Computed properties of ZrTi4Co (P4/mmm)

The starting structure is a calculated one from the Alexandria database (agm003755902).

We optimised the atoms and lattice with plane-wave r2SCAN in our DFT code, keeping the symmetry. We then ran PBEsol+SOC (VASP) on the result. For comparison we relaxed it with the hybrid HSE06 (our DFT code) and PBEsol (VASP).

Computing times, on virtual CPUs of a shared Intel Xeon server
Method | k-points | One run
r2SCAN (our DFT code) | 12×12×3 | 2.1 min on 1 CPU
r2SCAN (VASP) | 12×12×3 | not given
PBEsol (VASP) | 12×12×3 | not given
PBEsol+SOC (VASP) | 12×12×3 | not given
r2SCAN+rVV10 (our DFT code) | 12×12×3 | 75 s on 1 CPU
TM (VASP) | 12×12×3 | not given
HSE06 (our DFT code) | 10×10×3 | 66 s on 8 CPUs
One run is the wall time to compute the 6-atom cell from scratch, at fixed geometry with those k-points, plus any analysis of its bands, orbitals and charges, which differs between methods.

r2SCAN tends to overstate a metal's moments. HSE06 tends to make a metal's bands too wide and its moments too large, so a GGA is often nearer to measurement. The density of states is a broadened average over interpolated bands, and can be 20% or more from the value at the Fermi level itself. The spins were started parallel, and another order may lie lower.

The crystal is tetragonal (P4/mmm). Its primitive cell in POSCAR format:
ZrTi4Co
1.0
2.9859 0 0
0 2.9859 0
0 0 11.3388
Ti Co Zr
4 1 1
Direct
0 0 0.3679
0 0 0.6321
0.5 0.5 0.2031
0.5 0.5 0.7969
0.5 0.5 0.5
0 0 0

Method | Formation energy (eV/atom) | Spin moment per atom (μB) | Volume per atom (Å³) | Density of states at E_F (states/eV per atom)
r2SCAN | −0.103 | 0.06 | 16.85 | 0.95
HSE06 | −0.112 | 0.06 | 17.03 | 0.73
PBEsol | −0.129 | 0.00 | 16.11 | 1.06
PBEsol+SOC | n/a | 0.00 | n/a | 1.12

It has no band gap in r2SCAN. It has none in HSE06 either. The hybrid HSE12 in our DFT code has no result, as its electronic state failed the program's own checks.

At 0 K, the machine-learned potential SevenNet-l3i5 finds no imaginary vibration in a supercell of 24 atoms.